SnPbBe2SeTe3 (Pm)

SnPbBe2SeTe3 was built from Pb2Cd2SeTe3 (Pm; itself made from PbTe by substitution) by replacing 50% of the Pb by Sn in an ordered pattern, then replacing Cd by Be.

We optimised the atoms and lattice with plane-wave HSE06, keeping the symmetry. For comparison we relaxed it with r2SCAN and the hybrid r2SCAN50+SOC.

Computing times, on virtual CPUs of a shared Intel Xeon server
Method | k-points | One run
HSE06 | 4×6×4 | 4.5 min on 2 CPUs
r2SCAN | 4×6×4 | 2.5 min on 1 CPU
r2SCAN+rVV10 | 4×6×4 | 80 s on 1 CPU
r2SCAN50+SOC | 3×4×3 | 5.3 min on 16 CPUs
One run is the wall time to compute the 8-atom cell from scratch, at fixed geometry with those k-points, plus any analysis of its bands, orbitals and charges, which differs between methods. Semilocal runs correct the energies, forces and stresses of r2SCAN50+SOC for a coarse k-mesh, and a single run's time leaves them out.

The r2SCAN50+SOC k-mesh misses a band edge, which was reached by a step of 0.65 eV along the r2SCAN bands. r2SCAN50 is a global hybrid on r2SCAN. r2SCAN50 typically makes a semiconductor's gap 2.2 eV too wide.

Property | HSE06 | r2SCAN | r2SCAN50+SOC
Band gap (eV) | 0.46 | 0.33 | 2.06
Formation energy (eV/atom) | −0.346 | −0.350 | n/a
Volume per atom (Å³) | 27.88 | 28.27 | 27.94
Harmonic-mean electron mass (m_e) | n/a | 0.267 | n/a
Harmonic-mean hole mass (m_e) | n/a | 0.28 | n/a

At 0 K, PBEsol in a DFT program finds no imaginary vibration at the zone centre.

data_SnPbBe2SeTe3
_symmetry_space_group_name_H-M 'Pm'
_symmetry_Int_Tables_number 6
_cell_length_a 6.948
_cell_length_b 4.013
_cell_length_c 8.319
_cell_angle_alpha 90
_cell_angle_beta 105.89
_cell_angle_gamma 90
loop_
_atom_site_label
_atom_site_fract_x
_atom_site_fract_y
_atom_site_fract_z
Se1 0.9984 0.5 0.3562
Be1 0.8717 0 0.4254
Be2 0.3338 0.5 0.4328
Te1 0.961 0 0.7416
Te2 0.489 0 0.3452
Te3 0.4523 0.5 0.754
Sn1 0.7016 0 0.9558
Pb1 0.1922 0.5 0.989

Sn has 3 Te at 2.86 to 2.87 Å.